Relaxed structures: CuSn3O4

A uniaxial stress strained a sheet of CuSn3O4 in its plane, at right angles to a shortest lattice vector. Positive strain is tensile. The atoms and the rest of the lattice relaxed, so that the only stress is the imposed one.

A sheet of CuSn3O4, spin-polarized, relaxed in PBEsol (VASP):
8
Lattice="0 5.3505 0 -5.3505 0 0 0 0 15.3734" pbc="T T F"
Sn -1.338 4.013 6.484
Cu -4.013 1.338 7.384
O -2.671 2.68 7.692
O -0.005 2.68 7.692
O -2.671 5.346 7.692
O -0.005 5.346 7.692
Sn -1.338 1.338 8.876
Sn -4.013 4.013 8.876

A sheet of CuSn3O4, +1.5% uniaxial strain in its plane, at right angles to a shortest lattice vector, spin-polarized, relaxed in PBEsol (VASP):
8
Lattice="0 5.3412 0 -5.4306 0 0 0 0 15.3734" pbc="T T F"
Sn -1.358 4.006 6.496
Cu -4.073 1.335 7.394
O -2.713 2.672 7.691
O -0.002 2.672 7.691
O -2.713 5.339 7.691
O -0.002 5.339 7.691
Sn -1.358 1.335 8.866
Sn -4.073 4.006 8.866

A sheet of CuSn3O4, +3% uniaxial strain in its plane, at right angles to a shortest lattice vector, spin-polarized, relaxed in PBEsol (VASP):
8
Lattice="0 5.3337 0 -5.5109 0 0 0 0 15.3734" pbc="T T F"
Sn -1.378 4 6.509
Cu -4.133 1.333 7.404
O -5.51 0.001 7.691
O -2.756 0.001 7.691
O -5.51 2.666 7.691
O -2.756 2.666 7.691
Sn -1.378 1.333 8.856
Sn -4.133 4 8.855

A sheet of CuSn3O4, +6% uniaxial strain in its plane, at right angles to a shortest lattice vector, spin-polarized, relaxed in PBEsol (VASP):
8
Lattice="0 5.325 0 -5.6714 0 0 0 0 15.3734" pbc="T T F"
Sn -1.418 3.994 6.538
Cu -4.254 1.331 7.424
O -5.664 0.006 7.69
O -2.843 0.006 7.69
O -5.664 2.656 7.69
O -2.843 2.656 7.69
Sn -1.418 1.331 8.834
Sn -4.254 3.994 8.833

A sheet of CuSn3O4, +6% uniaxial strain in its plane, at right angles to a shortest lattice vector, other dimensions held, spin-polarized, relaxed in PBEsol (VASP):
8
Lattice="0 5.3504 0 -5.6714 0 0 0 0 15.3734" pbc="T T F"
Sn -1.418 4.013 6.543
Cu -4.254 1.338 7.427
O -5.663 0.007 7.689
O -2.844 0.007 7.689
O -5.663 2.668 7.689
O -2.844 2.668 7.689
Sn -1.418 1.338 8.83
Sn -4.254 4.013 8.829
